Crystal record: Ti2Ta2NbCo5 (P4/mmm)

This crystal was built from Ti2Ta2NbRu5 (P4/mmm; itself made from TiRu by substitution) by replacing Ru by Co.

How was it computed?
We optimised the atoms and lattice with plane-wave PBEsol in VASP, keeping the symmetry.

Computing times, on virtual CPUs of a shared server
Method | k-points | One run
PBEsol (VASP) | 11×11×2 | 2.6 min on 2 CPUs
One run is the wall time to compute the 10-atom cell from scratch, at fixed geometry with those k-points, plus any analysis of its bands, orbitals and charges, which differs between methods.

The density of states is a broadened average over interpolated bands, and can be 20% or more from the value at the Fermi level itself. The properties listed below are for a state with no moment on Co.

Where are the atoms?
data_Ti2Ta2NbCo5
_symmetry_space_group_name_H-M 'P4/mmm'
_symmetry_Int_Tables_number 123
_cell_length_a 2.808
_cell_length_b 2.808
_cell_length_c 16.697
_cell_angle_alpha 90
_cell_angle_beta 90
_cell_angle_gamma 90
loop_
_atom_site_label
_atom_site_fract_x
_atom_site_fract_y
_atom_site_fract_z
Ti1 0 0 0.0934
Nb1 0 0 0.5
Co1 0.5 0.5 0.1812
Co2 0.5 0.5 0.3936
Co3 0.5 0.5 0
Ta1 0 0 0.2905

What does the calculation predict?
Formation energy (eV/atom): PBEsol gives −0.237
Volume per atom (Å³): PBEsol gives 13.16
Density of states at E_F (states/eV per atom): PBEsol gives 1.11

It has no band gap in PBEsol. The machine-learned potential SevenNet-0 has no result, as it relaxes the crystal to another structure.